Relaxed structures: Ga3AlO6

In Ga3AlO6, every Ga atom was replaced by Sc, Y or In. Each began in the structure of Ga3AlO6, and the atoms and the lattice relaxed within its symmetry.

Sc3AlO6 (Cm), relaxed in PBE (VASP):
{"group": "Cm", "cell": {"a": 13.041, "b": 3.216, "c": 6.089, "beta": 102.8}, "sites": [["Al", "2a", 0.4098, 0.5, 0.2086], ["O", "2a", 0.0041, 0.5, 0.7344], ["O", "2a", 0.1586, 0, 0.1118], ["O", "2a", 0.1778, 0, 0.5645], ["O", "2a", 0.3309, 0.5, 0.4227], ["O", "2a", 0.3461, 0.5, 0.912], ["O", "2a", 0.4822, 0, 0.2481], ["Sc", "2a", 0.0893, 0, 0.7931], ["Sc", "2a", 0.1572, 0.5, 0.317], ["Sc", "2a", 0.3441, 0, 0.6878]]}

Y3AlO6 (Cm), relaxed in PBE (VASP):
{"group": "Cm", "cell": {"a": 13.376, "b": 3.496, "c": 6.156, "beta": 93.19}, "sites": [["Al", "2a", 0.4065, 0.5, 0.178], ["O", "2a", 0.0251, 0.5, 0.6607], ["O", "2a", 0.1412, 0, 0.1662], ["O", "2a", 0.1896, 0, 0.6266], ["O", "2a", 0.3259, 0.5, 0.3989], ["O", "2a", 0.3854, 0.5, 0.8862], ["O", "2a", 0.4636, 0, 0.2073], ["Y", "2a", 0.0697, 0, 0.8499], ["Y", "2a", 0.1398, 0.5, 0.3859], ["Y", "2a", 0.3533, 0, 0.6403]]}

In3AlO6 (Cm), relaxed in PBE (VASP):
{"group": "Cm", "cell": {"a": 13.245, "b": 3.313, "c": 6.161, "beta": 99.04}, "sites": [["Al", "2a", 0.4101, 0.5, 0.2002], ["In", "2a", 0.0817, 0, 0.8215], ["In", "2a", 0.1528, 0.5, 0.338], ["In", "2a", 0.3441, 0, 0.68], ["O", "2a", 0.0054, 0.5, 0.696], ["O", "2a", 0.1636, 0, 0.1257], ["O", "2a", 0.1784, 0, 0.5791], ["O", "2a", 0.3318, 0.5, 0.4186], ["O", "2a", 0.3542, 0.5, 0.9139], ["O", "2a", 0.478, 0, 0.2271]]}

Sc3AlO6 (Cm), held on the lattice of Ga3AlO6, relaxed in PBE (VASP):
{"group": "Cm", "cell": {"a": 12.377, "b": 3.056, "c": 5.826, "beta": 103.48}, "sites": [["Al", "2a", 0.0938, 0, 0.7914], ["O", "2a", 0.0158, 0.5, 0.7476], ["O", "2a", 0.1648, 0, 0.5629], ["O", "2a", 0.171, 0, 0.0848], ["O", "2a", 0.3189, 0.5, 0.9021], ["O", "2a", 0.3284, 0.5, 0.4611], ["O", "2a", 0.4971, 0, 0.2219], ["Sc", "2a", 0.1605, 0.5, 0.3082], ["Sc", "2a", 0.3428, 0, 0.7048], ["Sc", "2a", 0.4069, 0.5, 0.2152]]}
